Relaxed structures: Cs4PCl

One point defect at a time was put into Cs4PCl: Cl-on-P antisite; Cl vacancy. The perfect cell has 24 atoms. Its lattice was held, and the atoms relaxed.

Cs4PCl (Pmc21), relaxed in PBE (VASP):
{"group": "Pmc2_1", "cell": {"a": 5.849, "b": 11.05, "c": 8.888}, "sites": [["Cl", "2a", 0, 0.36, 0.2617], ["Cs", "2a", 0, 0.1007, 0.4982], ["Cs", "2a", 0, 0.3202, 0.8648], ["Cs", "2b", 0.5, 0.1366, 0.1365], ["Cs", "2b", 0.5, 0.4159, 0.5027], ["P", "2b", 0.5, 0.1705, 0.7361]]}

A neutral Cl-on-P antisite in Cs4PCl (Pmc21), 24-atom cell, spin-polarized, relaxed in PBE (VASP):
24
Lattice="-5.8491 0 -8.8884 5.8491 0 -8.8884 0 -11.0501 0" pbc="T T T"
Cs 0.097 -7.65 -16.918
Cl -0.371 -4.384 -15.585
Cs -0.124 -9.479 -13.534
Cs -0.022 -3.425 -12.047
Cl 0.543 -6.804 -11.298
P -2.925 -2.053 -10.888
Cs -2.925 -9.708 -10.422
Cl 2.925 -2.111 -10.339
Cs 2.925 -9.686 -10.095
Cs 2.925 -5.203 -8.999
Cs -2.925 -4.61 -8.711
Cs -5.411 -1.091 -8.41
Cs -0.438 -1.091 -8.41
Cs -0.097 -7.65 -8.03
P -2.925 -9.396 -6.8
P 2.925 -9.015 -6.733
Cl 0.371 -4.384 -6.697
Cs 2.925 -1.44 -5.66
Cs -2.925 -1.166 -4.957
Cs -2.925 -6.445 -4.882
Cs 2.925 -6.102 -4.804
Cs 0.124 -9.479 -4.645
Cs 0.022 -3.425 -3.159
Cl -0.543 -6.804 -2.41

A neutral Cl vacancy in Cs4PCl (Pmc21), 24-atom cell, spin-polarized, relaxed in PBE (VASP):
23
Lattice="-5.8491 0 -8.8884 5.8491 0 -8.8884 0 -11.0501 0" pbc="T T T"
Cs 0 -1.127 -17.765
Cs 0 -7.564 -16.588
Cs 0 -9.951 -13.312
Cs 0 -3.468 -12.186
Cl 0 -7.029 -11.159
P -2.92 -1.869 -10.981
P 2.92 -1.869 -10.981
Cs -2.919 -9.529 -10.085
Cs 2.919 -9.529 -10.085
Cs -2.781 -4.655 -9.016
Cs 2.781 -4.655 -9.016
Cs 0 -1.099 -8.866
Cs 0 -7.521 -7.642
Cl 0 -3.968 -6.759
P -2.917 -9.173 -6.536
P 2.917 -9.173 -6.536
Cs -2.83 -1.491 -5.652
Cs 2.83 -1.491 -5.652
Cs -2.925 -6.462 -4.462
Cs 2.925 -6.462 -4.462
Cs 0 -9.913 -4.384
Cs 0 -3.552 -3.211
Cl 0 -7.073 -2.322
